Relaxed structures: AuCu14Zn

One point defect at a time was put into AuCu14Zn: Cu vacancy (site 1 of 7); N interstitial; C interstitial. The perfect cell has 48 atoms. Its lattice was held, and the atoms relaxed.

AuCu14Zn (Amm2), relaxed in r2SCAN:
{"group": "Amm2", "cell": {"a": 8.394, "b": 5.141, "c": 8.906}, "sites": [["Au", "2b", 0.5, 0, 0.8333], ["Cu", "2a", 0, 0, 0.0007], ["Cu", "2a", 0, 0, 0.4995], ["Cu", "4c", 0.242, 0, 0.6636], ["Cu", "4c", 0.2472, 0, 0.1655], ["Cu", "4d", 0, 0.2482, 0.2492], ["Cu", "4e", 0.5, 0.2499, 0.0832], ["Cu", "8f", 0.2414, 0.2469, 0.4178], ["Zn", "2b", 0.5, 0, 0.3335]]}

AuCu14Zn (Amm2), relaxed in PBEsol:
{"group": "Amm2", "cell": {"a": 8.357, "b": 5.121, "c": 8.866}, "sites": [["Au", "2b", 0.5, 0, 0.8334], ["Cu", "2a", 0, 0, 0.0006], ["Cu", "2a", 0, 0, 0.4994], ["Cu", "4c", 0.2424, 0, 0.6638], ["Cu", "4c", 0.2474, 0, 0.1655], ["Cu", "4d", 0, 0.2483, 0.2491], ["Cu", "4e", 0.5, 0.25, 0.0832], ["Cu", "8f", 0.2417, 0.2472, 0.4177], ["Zn", "2b", 0.5, 0, 0.3336]]}

A neutral Cu vacancy (site 1 of 7) in AuCu14Zn (Amm2), 48-atom cell, relaxed in r2SCAN:
{"group": "Amm2", "cell": {"a": 8.394, "b": 15.424, "c": 8.906}, "sites": [["Au", "2b", 0.5, 0, 0.1658], ["Au", "4e", 0.5, 0.167, 0.6661], ["Cu", "2a", 0, 0, 0.5015], ["Cu", "4c", 0.2416, 0, 0.3356], ["Cu", "4c", 0.2449, 0, 0.8356], ["Cu", "4d", 0, 0.0821, 0.7532], ["Cu", "4d", 0, 0.0837, 0.251], ["Cu", "4d", 0, 0.166, 0.001], ["Cu", "4d", 0, 0.1668, 0.5], ["Cu", "4d", 0, 0.2494, 0.2512], ["Cu", "4e", 0.5, 0.0831, 0.4169], ["Cu", "4e", 0.5, 0.0833, 0.9163], ["Cu", "4e", 0.5, 0.2497, 0.416], ["Cu", "8f", 0.2374, 0.0829, 0.081], ["Cu", "8f", 0.241, 0.0824, 0.583], ["Cu", "8f", 0.2412, 0.2483, 0.0818], ["Cu", "8f", 0.2417, 0.1661, 0.8367], ["Cu", "8f", 0.2471, 0.1663, 0.3341], ["Zn", "2b", 0.5, 0, 0.6662], ["Zn", "4e", 0.5, 0.1664, 0.1657]]}

A neutral Cu vacancy (site 1 of 7) in AuCu14Zn (Amm2), 48-atom cell, relaxed in PBEsol:
{"group": "Amm2", "cell": {"a": 8.357, "b": 15.363, "c": 8.866}, "sites": [["Au", "2b", 0.5, 0, 0.1657], ["Au", "4e", 0.5, 0.167, 0.666], ["Cu", "2a", 0, 0, 0.5016], ["Cu", "4c", 0.2421, 0, 0.3356], ["Cu", "4c", 0.245, 0, 0.8357], ["Cu", "4d", 0, 0.0821, 0.7535], ["Cu", "4d", 0, 0.0836, 0.2509], ["Cu", "4d", 0, 0.1659, 0.0009], ["Cu", "4d", 0, 0.1668, 0.5], ["Cu", "4d", 0, 0.2494, 0.2512], ["Cu", "4e", 0.5, 0.0831, 0.4168], ["Cu", "4e", 0.5, 0.0833, 0.9163], ["Cu", "4e", 0.5, 0.2497, 0.416], ["Cu", "8f", 0.2376, 0.0827, 0.081], ["Cu", "8f", 0.2413, 0.0824, 0.5831], ["Cu", "8f", 0.2415, 0.2484, 0.0819], ["Cu", "8f", 0.2422, 0.1662, 0.8365], ["Cu", "8f", 0.2473, 0.1663, 0.3341], ["Zn", "2b", 0.5, 0, 0.6663], ["Zn", "4e", 0.5, 0.1663, 0.1657]]}

A neutral N interstitial in AuCu14Zn (Amm2), 48-atom cell, relaxed in r2SCAN:
49
Lattice="8.3936 0 0 0 0 8.9058 0 -7.7122 -4.4529" pbc="T T T"
Cu 0.006 -6.326 -2.164
Cu 8.331 -3.843 -2.218
Cu 2.026 -5.122 -1.462
Cu 6.246 -5.117 -1.459
Cu 1.964 -2.56 -1.455
Cu 6.281 -2.584 -1.477
Cu 4.133 -6.422 -0.735
Cu 4.123 -3.858 -0.743
Cu 8.331 -5.131 0.013
Cu 8.331 -2.6 -0.013
Cu 1.958 -6.439 0.722
Cu 6.289 -3.862 0.729
Cu 1.959 -3.831 0.74
Cu 6.252 -1.385 0.683
Cu 1.985 -1.32 0.72
Cu 6.288 -6.434 0.752
Au 4.101 -5.14 1.484
Zn 4.136 -2.577 1.486
Au 4.112 0 1.484
N 7.341 0 1.49
Cu 8.33 -6.426 2.217
Cu 8.331 -3.869 2.235
Cu 0.006 -1.386 2.289
Cu 1.964 -5.152 2.998
Cu 6.281 -5.128 2.976
Cu 2.026 -2.59 2.991
Cu 6.246 -2.595 2.994
Cu 1.992 0 3.018
Cu 6.246 0 3.088
Cu 4.132 -6.424 3.704
Cu 4.123 -3.854 3.71
Cu 4.133 -1.29 3.718
Cu 8.331 -5.112 4.44
Cu 8.331 -2.581 4.466
Cu 8.331 0 4.492
Cu 6.252 -6.327 5.136
Cu 1.985 -6.392 5.173
Cu 1.959 -3.881 5.193
Cu 6.289 -3.85 5.182
Cu 1.958 -1.273 5.175
Cu 6.288 -1.278 5.205
Zn 4.136 -5.135 5.939
Au 4.101 -2.572 5.937
Zn 4.126 0 5.934
Cu 8.33 -1.286 6.67
Cu 2.025 0 7.408
Cu 6.241 0 7.403
Cu 4.132 -1.288 8.157
Cu 0.004 0 8.795

A neutral N interstitial in AuCu14Zn (Amm2), 48-atom cell, relaxed in PBEsol:
49
Lattice="8.3572 0 0 0 0 8.8663 0 -7.6816 -4.4332" pbc="T T T"
Cu 0.003 -6.3 -2.154
Cu 8.294 -3.826 -2.206
Cu 2.019 -5.101 -1.455
Cu 6.217 -5.1 -1.454
Cu 6.252 -2.574 -1.471
Cu 1.959 -2.549 -1.449
Cu 4.113 -6.397 -0.732
Cu 4.106 -3.843 -0.74
Cu 8.295 -5.109 0.014
Cu 8.295 -2.586 -0.011
Cu 1.952 -6.413 0.719
Cu 6.259 -6.408 0.749
Cu 1.953 -3.817 0.737
Cu 6.26 -3.847 0.726
Cu 6.225 -1.375 0.682
Cu 1.977 -1.31 0.72
Au 4.084 -5.12 1.477
Zn 4.116 -2.566 1.478
Au 4.099 0 1.476
N 7.313 0 1.484
Cu 8.294 -6.4 2.206
Cu 8.294 -3.855 2.227
Cu 0.003 -1.382 2.279
Cu 1.959 -5.132 2.984
Cu 6.252 -5.108 2.962
Cu 2.019 -2.58 2.978
Cu 6.217 -2.582 2.979
Cu 1.985 0 2.999
Cu 6.219 0 3.069
Cu 4.113 -6.399 3.687
Cu 4.106 -3.839 3.693
Cu 4.113 -1.285 3.701
Cu 8.295 -5.095 4.422
Cu 8.295 -2.573 4.448
Cu 8.294 0 4.469
Cu 6.225 -6.307 5.116
Cu 1.977 -6.371 5.153
Cu 1.953 -3.865 5.171
Cu 6.26 -3.835 5.159
Cu 1.952 -1.269 5.152
Cu 6.259 -1.274 5.182
Zn 4.116 -5.115 5.911
Au 4.084 -2.562 5.91
Zn 4.109 0 5.908
Cu 8.294 -1.281 6.639
Cu 2.018 0 7.375
Cu 6.213 0 7.374
Cu 4.113 -1.283 8.12
Cu 0.001 0 8.756

A neutral C interstitial in AuCu14Zn (Amm2), 48-atom cell, relaxed in r2SCAN:
49
Lattice="8.3936 0 0 0 0 8.9058 0 -7.7122 -4.4529" pbc="T T T"
Zn 4.201 -5.172 -2.976
Cu 0.014 -6.412 -2.24
Cu 0.009 -3.894 -2.213
Cu 6.321 -7.633 -1.492
Cu 2.078 -5.166 -1.474
Cu 6.311 -5.134 -1.483
Cu 2.036 -2.6 -1.479
Cu 6.355 -2.594 -1.45
Cu 4.201 -1.311 -0.755
Cu 4.193 -6.436 -0.75
Cu 4.177 -3.878 -0.748
Cu 0.061 -7.664 0.035
Cu 0.01 -5.147 -0.01
Cu 0.01 -2.598 -0.021
Cu 2.045 -6.439 0.737
Cu 6.37 -6.431 0.745
Cu 2.03 -3.853 0.726
Cu 6.364 -3.871 0.708
Cu 2.051 -1.324 0.685
Cu 6.366 -1.324 0.705
Au 4.2 -5.162 1.477
Zn 4.187 -2.595 1.456
Au 4.195 -0.026 1.466
Cu 0.078 -1.309 2.126
Cu 0.011 -6.446 2.238
Cu 0.01 -3.896 2.212
Cu 6.254 -2.685 2.928
Cu 2.036 -5.158 2.994
Cu 6.357 -5.188 2.992
Cu 2.104 -2.6 2.966
Cu 2.062 -0.006 2.988
Cu 4.177 -6.449 3.704
Cu 4.185 -3.897 3.709
Cu 4.178 -1.306 3.705
C 7.375 -1.333 3.686
Cu 0.009 -5.18 4.452
Cu 0.076 -2.673 4.494
Cu 2.029 -6.446 5.176
Cu 6.362 -6.422 5.172
Cu 2.05 -3.925 5.192
Cu 6.364 -3.915 5.189
Cu 2.056 -1.282 5.189
Cu 6.333 -1.272 5.285
Au 4.195 -2.605 5.93
Zn 4.196 -0.017 5.937
Cu 0.016 -1.297 6.711
Cu 2.081 -0.017 7.413
Cu 6.311 -0.013 7.45
Cu 0.009 -0.012 8.877

A neutral C interstitial in AuCu14Zn (Amm2), 48-atom cell, relaxed in PBEsol:
49
Lattice="8.3572 0 0 0 0 8.8663 0 -7.6816 -4.4332" pbc="T T T"
Zn 4.183 -5.15 -2.964
Cu 0.013 -6.39 -2.228
Cu 0.008 -3.88 -2.202
Cu 6.291 -7.61 -1.487
Cu 2.071 -5.147 -1.468
Cu 6.282 -5.116 -1.477
Cu 2.029 -2.589 -1.474
Cu 6.324 -2.584 -1.444
Cu 4.183 -1.306 -0.752
Cu 4.174 -6.411 -0.747
Cu 4.16 -3.863 -0.745
Cu 0.059 -7.632 0.037
Cu 0.009 -5.126 -0.009
Cu 0.009 -2.588 -0.021
Cu 2.038 -6.412 0.735
Cu 6.34 -6.408 0.74
Cu 6.335 -3.856 0.706
Cu 2.023 -3.838 0.724
Cu 2.044 -1.317 0.683
Cu 6.336 -1.317 0.706
Au 4.183 -5.141 1.47
Zn 4.17 -2.584 1.45
Au 4.175 -0.025 1.458
Cu 0.078 -1.304 2.116
Cu 0.01 -6.419 2.229
Cu 0.009 -3.877 2.205
Cu 6.229 -2.67 2.917
Cu 6.327 -5.166 2.977
Cu 2.03 -5.137 2.979
Cu 2.097 -2.588 2.954
Cu 2.055 -0.008 2.974
Cu 4.16 -6.423 3.687
Cu 4.167 -3.881 3.692
Cu 4.167 -1.301 3.688
C 7.348 -1.326 3.671
Cu 0.008 -5.16 4.434
Cu 0.074 -2.664 4.475
Cu 6.332 -6.398 5.149
Cu 2.022 -6.421 5.153
Cu 2.043 -3.908 5.17
Cu 6.334 -3.895 5.166
Cu 2.048 -1.278 5.164
Cu 6.303 -1.272 5.257
Au 4.175 -2.594 5.904
Zn 4.177 -0.016 5.909
Cu 0.015 -1.292 6.678
Cu 2.073 -0.018 7.38
Cu 6.282 -0.013 7.416
Cu 0.008 -0.012 8.837
